Relaxed structures: ZrVAg

In ZrVAg, one V atom in 8 was replaced by Nb, Mo or W. All runs used one cell of 24 atoms, in which the atoms and the lattice relaxed.

ZrVAg (P4/nmm), relaxed in PBEsol:
{"group": "P4/nmm", "origin": 2, "cell": {"a": 3.056, "c": 11.068}, "sites": [["Ag", "2c", 0.25, 0.25, 0.5835], ["V", "2c", 0.25, 0.25, 0.9433], ["Zr", "2c", 0.25, 0.25, 0.2245]]}

ZrVAg (P4/nmm), relaxed in HSE06:
{"group": "P4/nmm", "origin": 2, "cell": {"a": 3.1, "c": 11.174}, "sites": [["Ag", "2c", 0.25, 0.25, 0.5853], ["V", "2c", 0.25, 0.25, 0.9443], ["Zr", "2c", 0.25, 0.25, 0.2187]]}

Nb substituting for V in ZrVAg (P4/nmm), 1 in 8, relaxed in r2SCAN:
{"group": "I4mm", "cell": {"a": 6.246, "c": 22.21}, "sites": [["Ag", "2a", 0, 0, 0.2929], ["Ag", "2a", 0, 0, 0.7894], ["Ag", "4b", 0, 0.5, 0.2909], ["Ag", "8c", 0.2481, 0.2481, 0.2086], ["Nb", "2a", 0, 0, 0.4686], ["V", "2a", 0, 0, 0.9726], ["V", "4b", 0, 0.5, 0.4718], ["V", "8c", 0.2457, 0.2457, 0.0299], ["Zr", "2a", 0, 0, 0.1125], ["Zr", "2a", 0, 0, 0.6141], ["Zr", "4b", 0, 0.5, 0.1119], ["Zr", "8c", 0.2459, 0.2459, 0.8868]]}

Nb substituting for V in ZrVAg (P4/nmm), 1 in 8, relaxed in PBEsol:
{"group": "I4mm", "cell": {"a": 6.183, "c": 21.913}, "sites": [["Ag", "2a", 0, 0, 0.2929], ["Ag", "2a", 0, 0, 0.7894], ["Ag", "4b", 0, 0.5, 0.2908], ["Ag", "8c", 0.2481, 0.2481, 0.2086], ["Nb", "2a", 0, 0, 0.4685], ["V", "2a", 0, 0, 0.9725], ["V", "4b", 0, 0.5, 0.4717], ["V", "8c", 0.2459, 0.2459, 0.0299], ["Zr", "2a", 0, 0, 0.1133], ["Zr", "2a", 0, 0, 0.6148], ["Zr", "4b", 0, 0.5, 0.1128], ["Zr", "8c", 0.2459, 0.2459, 0.8859]]}

Nb substituting for V in ZrVAg (P4/nmm), 1 in 8, relaxed in HSE06:
{"group": "I4mm", "cell": {"a": 6.272, "c": 22.134}, "sites": [["Ag", "2a", 0, 0, 0.2938], ["Ag", "2a", 0, 0, 0.7903], ["Ag", "4b", 0, 0.5, 0.2918], ["Ag", "8c", 0.2482, 0.2482, 0.2077], ["Nb", "2a", 0, 0, 0.4682], ["V", "2a", 0, 0, 0.9731], ["V", "4b", 0, 0.5, 0.4721], ["V", "8c", 0.2449, 0.2449, 0.0296], ["Zr", "2a", 0, 0, 0.1104], ["Zr", "2a", 0, 0, 0.6123], ["Zr", "4b", 0, 0.5, 0.1097], ["Zr", "8c", 0.2459, 0.2459, 0.8889]]}

Mo substituting for V in ZrVAg (P4/nmm), 1 in 8, relaxed in r2SCAN:
{"group": "I4mm", "cell": {"a": 6.201, "c": 22.373}, "sites": [["Ag", "2a", 0, 0, 0.292], ["Ag", "2a", 0, 0, 0.791], ["Ag", "4b", 0, 0.5, 0.2916], ["Ag", "8c", 0.2491, 0.2491, 0.2085], ["Mo", "2a", 0, 0, 0.4685], ["V", "2a", 0, 0, 0.9726], ["V", "4b", 0, 0.5, 0.4719], ["V", "8c", 0.2494, 0.2494, 0.5287], ["Zr", "2a", 0, 0, 0.1117], ["Zr", "2a", 0, 0, 0.6134], ["Zr", "4b", 0, 0.5, 0.1118], ["Zr", "8c", 0.2485, 0.2485, 0.8879]]}

Mo substituting for V in ZrVAg (P4/nmm), 1 in 8, relaxed in PBEsol:
{"group": "I4mm", "cell": {"a": 6.138, "c": 22.081}, "sites": [["Ag", "2a", 0, 0, 0.2919], ["Ag", "2a", 0, 0, 0.791], ["Ag", "4b", 0, 0.5, 0.2915], ["Ag", "8c", 0.2492, 0.2492, 0.2085], ["Mo", "2a", 0, 0, 0.4687], ["V", "2a", 0, 0, 0.9725], ["V", "4b", 0, 0.5, 0.4718], ["V", "8c", 0.2499, 0.2499, 0.5288], ["Zr", "2a", 0, 0, 0.1126], ["Zr", "2a", 0, 0, 0.6139], ["Zr", "4b", 0, 0.5, 0.1126], ["Zr", "8c", 0.2485, 0.2485, 0.8871]]}

Mo substituting for V in ZrVAg (P4/nmm), 1 in 8, relaxed in HSE06:
{"group": "I4mm", "cell": {"a": 6.227, "c": 22.288}, "sites": [["Ag", "2a", 0, 0, 0.293], ["Ag", "2a", 0, 0, 0.7918], ["Ag", "4b", 0, 0.5, 0.2925], ["Ag", "8c", 0.249, 0.249, 0.2077], ["Mo", "2a", 0, 0, 0.4677], ["V", "2a", 0, 0, 0.9741], ["V", "4b", 0, 0.5, 0.4723], ["V", "8c", 0.2498, 0.2498, 0.5281], ["Zr", "2a", 0, 0, 0.1095], ["Zr", "2a", 0, 0, 0.6118], ["Zr", "4b", 0, 0.5, 0.1096], ["Zr", "8c", 0.2484, 0.2484, 0.8901]]}

W substituting for V in ZrVAg (P4/nmm), 1 in 8, relaxed in r2SCAN:
{"group": "I4mm", "cell": {"a": 6.195, "c": 22.433}, "sites": [["Ag", "2a", 0, 0, 0.2915], ["Ag", "2a", 0, 0, 0.7909], ["Ag", "4b", 0, 0.5, 0.2914], ["Ag", "8c", 0.2496, 0.2496, 0.2084], ["V", "2a", 0, 0, 0.9725], ["V", "4b", 0, 0.5, 0.472], ["V", "8c", 0.2494, 0.2494, 0.0291], ["W", "2a", 0, 0, 0.469], ["Zr", "2a", 0, 0, 0.112], ["Zr", "2a", 0, 0, 0.6126], ["Zr", "4b", 0, 0.5, 0.112], ["Zr", "8c", 0.2485, 0.2485, 0.8877]]}

W substituting for V in ZrVAg (P4/nmm), 1 in 8, relaxed in PBEsol:
{"group": "I4mm", "cell": {"a": 6.137, "c": 22.116}, "sites": [["Ag", "2a", 0, 0, 0.2915], ["Ag", "2a", 0, 0, 0.7908], ["Ag", "4b", 0, 0.5, 0.2913], ["Ag", "8c", 0.2496, 0.2496, 0.2084], ["V", "2a", 0, 0, 0.9725], ["V", "4b", 0, 0.5, 0.4719], ["V", "8c", 0.249, 0.249, 0.0292], ["W", "2a", 0, 0, 0.469], ["Zr", "2a", 0, 0, 0.1129], ["Zr", "2a", 0, 0, 0.6133], ["Zr", "4b", 0, 0.5, 0.1128], ["Zr", "8c", 0.2484, 0.2484, 0.8868]]}

W substituting for V in ZrVAg (P4/nmm), 1 in 8, relaxed in HSE06:
{"group": "I4mm", "cell": {"a": 6.224, "c": 22.339}, "sites": [["Ag", "2a", 0, 0, 0.2924], ["Ag", "2a", 0, 0, 0.7916], ["Ag", "4b", 0, 0.5, 0.2922], ["Ag", "8c", 0.2493, 0.2493, 0.2075], ["V", "2a", 0, 0, 0.9739], ["V", "4b", 0, 0.5, 0.4725], ["V", "8c", 0.2493, 0.2493, 0.0286], ["W", "2a", 0, 0, 0.4688], ["Zr", "2a", 0, 0, 0.1096], ["Zr", "2a", 0, 0, 0.611], ["Zr", "4b", 0, 0.5, 0.1098], ["Zr", "8c", 0.2482, 0.2482, 0.8898]]}
